Crystal record: PbCuO2 (Cmmm)

PbCuO2 was derived from CaCuO2 (P21212) by replacing Ca by Pb.

We optimised the atoms and lattice with plane-wave PBEsol in our DFT code, keeping the symmetry. For comparison we relaxed it with LDA+U (VASP; U = 5.2 eV on Cu d), the machine-learned potential SevenNet-l3i5 and r2SCAN (our DFT code).

Computing times, on virtual CPUs of a shared AMD EPYC server
Method | k-points | One run
PBEsol (our DFT code) | 8×8×13 | 47 s on 1 CPU
LDA+U (VASP) | 8×8×13 | not given
r2SCAN (our DFT code) | 8×8×13 | 44 s on 1 CPU
HSE06 (our DFT code) | 8×8×12 | 45 s on 12 CPUs
SevenNet-l3i5 | n/a | under 1 s on 1 CPU
PBEsol+DMFT (w2dynamics) | 10×8×8 | not given
One run is the wall time to compute the 8-atom cell from scratch, at fixed geometry with those k-points, plus any analysis of its bands, orbitals and charges, which differs between methods. DMFT's k-points and times are for primitive cells, which can have fewer atoms, and one run covers its bands and all the iterations of its loop.

A machine-learned potential finds that this structure, once disturbed, distorts and gains at least 51 meV per atom. The density of states is a broadened average over interpolated bands, and can be 20% or more from the value at the Fermi level itself.

The crystal is orthorhombic (Cmmm). Its primitive cell in extended XYZ format, in Å:
8
Lattice="2.7785 -5.6562 0 2.7785 5.6562 0 0 0 3.4821" pbc="T T T"
O 1.389 -2.828 1.741
O 1.389 2.828 1.741
O 1.481 0 1.741
O 4.076 0 1.741
Pb 2.778 -4.123 0
Pb 2.778 4.123 0
Cu 2.778 -1.413 1.741
Cu 2.778 1.413 1.741

Formation energy (eV/atom): PBEsol gives −0.717, SevenNet-l3i5 gives −0.716, r2SCAN gives −0.798
Volume per atom (Å³): PBEsol gives 13.68, LDA+U gives 13.11, SevenNet-l3i5 gives 14.35, r2SCAN gives 13.90
Density of states at E_F (states/eV per atom): PBEsol gives 0.37, LDA+U gives 0.37, r2SCAN gives 0.34
Highest phonon at Γ (cm⁻¹): PBEsol gives 499, SevenNet-l3i5 gives 485, r2SCAN gives 510

It has no band gap in PBEsol, and the states at the Fermi level are mainly O p and Cu d. Dynamical mean-field theory (PBEsol+DMFT in w2dynamics; U = 9.4 eV and J = 0.98 eV on Cu d; a static U of 8 eV on O p) describes the paramagnet at 600 K. Such results depend on U and J, and a gap is typically 0.6 eV off. The paramagnet is an insulator, whose states are 49% Cu d just below the gap and 66% just above. It has a gap of about 1.2 eV and unscreened d moments of up to 0.8 μB.

At 0 K, PBEsol finds it unstable, with imaginary vibration at the zone centre (down to 41i cm⁻¹).